Computed properties of PdPtPI (P3m1)

PdPtPI was derived from PdPtAsI (P3m1; itself made from PdTe by substitution) by replacing As by P.

We optimised the atoms and lattice with plane-wave r2SCAN in VASP, keeping the symmetry. For comparison we relaxed it with the machine-learned potential SevenNet-0.

Computing times, on virtual CPUs of a shared server
Method | k-points | One run
r2SCAN (VASP) | 10×10×5 | 75 s on 1 CPU
LAK (VASP) | 10×10×5 | 1.9 min on 1 CPU
SevenNet-0 | n/a | under 1 s on 1 CPU
One run is the wall time to compute the 4-atom cell from scratch, at fixed geometry with those k-points, plus any analysis of its bands, orbitals and charges, which differs between methods.

A machine-learned potential finds that this structure, once disturbed, distorts and gains at least 140 meV per atom. The density of states is a broadened average over interpolated bands, and can be 20% or more from the value at the Fermi level itself. In a related crystal, the mean Fermi velocity still moved on a denser k-mesh. The formation energy's elemental references include the I2 molecule and orthorhombic P. The Fermi velocity is from interpolated bands, which at times puts it 10 to 20% too low.

Trigonal, P3m1 (No. 156), with a = 3.652 Å, c = 6.966 Å
P 1c (2/3, 1/3, 0.738)
Pd 1a (0, 0, 0.944)
I 1b (1/3, 2/3, 0.250)
Pt 1a (0, 0, 0.568)

Property | Method and value
Formation energy (eV/atom) | r2SCAN gives −0.106, SevenNet-0 gives −0.276
Volume per atom (Å³) | r2SCAN gives 20.12, SevenNet-0 gives 19.89
Density of states at E_F (states/eV per atom) | r2SCAN gives 0.80
Mean Fermi velocity (10⁵ m/s) | r2SCAN gives 3.1

It has no band gap in r2SCAN.

At 0 K, SevenNet-0 finds it unstable, with imaginary vibration at the zone centre (down to 33i cm⁻¹).